LaInSe2 (P21/m)

LaInSe2 was derived from LaGaSe2 (P21/m) by replacing Ga by In.

How was it computed?
We optimised the atoms and lattice with plane-wave r2SCAN in our DFT code, keeping the symmetry. We then ran the hybrid HSE06 (our DFT code) on the result. For comparison we relaxed it with PBEsol (our DFT code).

Computing times, on virtual CPUs of a shared AMD EPYC server
Method | k-points | One run
r2SCAN (our DFT code) | 5×6×3 | 52 s on 1 CPU
PBEsol (our DFT code) | 5×6×3 | 37 s on 1 CPU
HSE06 (our DFT code) | 3×3×2 | 44 s on 1 CPU
HSE12 (our DFT code) | 3×3×2 | 53 s on 1 CPU
One run is the wall time to compute the 8-atom cell from scratch, at fixed geometry with those k-points, plus any analysis of its bands, orbitals and charges, which differs between methods.

Where are the atoms?
The crystal is monoclinic (P21/m). Its primitive cell in POSCAR format:
LaInSe2
1.0
6.1208 0 0.0075
0 4.4557 0
-2.9276 0 7.9242
In Se La
2 4 2
Direct
0.2791 0.75 0.8133
0.7209 0.25 0.1867
0.7099 0.75 0.4302
0.2901 0.25 0.5698
0.7424 0.75 0.9267
0.2576 0.25 0.0733
0.1594 0.75 0.2987
0.8406 0.25 0.7013

What is known of its stability?
At 0 K, r2SCAN finds no imaginary vibration at the zone centre.

What does the calculation predict?
Band gap (eV): r2SCAN gives 1.40, HSE06 gives 1.57, PBEsol gives 1.01
Formation energy (eV/atom): r2SCAN gives −1.592, PBEsol gives −1.370
Volume per atom (Å³): r2SCAN gives 27.03, PBEsol gives 25.82
Mean static permittivity: r2SCAN gives 29.3
Bulk modulus (GPa): PBEsol gives 59
Harmonic-mean electron mass (m_e): r2SCAN gives 0.587, PBEsol gives 0.466

In r2SCAN the gap is indirect; the conduction edge is mainly La d. PBEsol in the program GPAW has no result, as it didn't converge within the allowed steps. LDA in the program GPAW has no result, as it didn't converge within the allowed steps.